Relaxed structures: Sn7SiGe8

One point defect at a time was put into Sn7SiGe8: Ge vacancy (site 5 of 8); Ge vacancy (site 8 of 8). The perfect cell has 48 atoms. Its lattice was held, and the atoms relaxed.

Sn7SiGe8 (Cm), relaxed in r2SCAN:
{"group": "Cm", "cell": {"a": 7.413, "b": 4.28, "c": 28.326, "beta": 95.0}, "sites": [["Ge", "2a", 0.0012, 0.5, 0.5038], ["Ge", "2a", 0.0918, 0, 0.2754], ["Ge", "2a", 0.1289, 0.5, 0.8865], ["Ge", "2a", 0.2165, 0.5, 0.1491], ["Ge", "2a", 0.219, 0, 0.6568], ["Ge", "2a", 0.3408, 0, 0.0224], ["Ge", "2a", 0.3769, 0.5, 0.6308], ["Ge", "2a", 0.4987, 0.5, 0.9962], ["Si", "2a", 0.4704, 0.5, 0.9108], ["Sn", "2a", 0.0974, 0.5, 0.7924], ["Sn", "2a", 0.1229, 0, 0.3687], ["Sn", "2a", 0.2476, 0.5, 0.243], ["Sn", "2a", 0.2501, 0, 0.7506], ["Sn", "2a", 0.3453, 0.5, 0.5363], ["Sn", "2a", 0.3724, 0, 0.1168], ["Sn", "2a", 0.4702, 0, 0.4104]]}

Sn7SiGe8 (Cm), relaxed in PBEsol:
{"group": "Cm", "cell": {"a": 7.379, "b": 4.26, "c": 28.358, "beta": 94.98}, "sites": [["Ge", "2a", 0.0013, 0.5, 0.5041], ["Ge", "2a", 0.0916, 0, 0.2751], ["Ge", "2a", 0.1291, 0.5, 0.8869], ["Ge", "2a", 0.2164, 0.5, 0.1488], ["Ge", "2a", 0.2189, 0, 0.6568], ["Ge", "2a", 0.3407, 0, 0.0221], ["Ge", "2a", 0.377, 0.5, 0.6311], ["Ge", "2a", 0.4988, 0.5, 0.9962], ["Si", "2a", 0.4704, 0.5, 0.9109], ["Sn", "2a", 0.0976, 0.5, 0.7931], ["Sn", "2a", 0.1227, 0, 0.3681], ["Sn", "2a", 0.2474, 0.5, 0.2424], ["Sn", "2a", 0.25, 0, 0.7504], ["Sn", "2a", 0.3456, 0.5, 0.537], ["Sn", "2a", 0.3722, 0, 0.1162], ["Sn", "2a", 0.4704, 0, 0.4109]]}
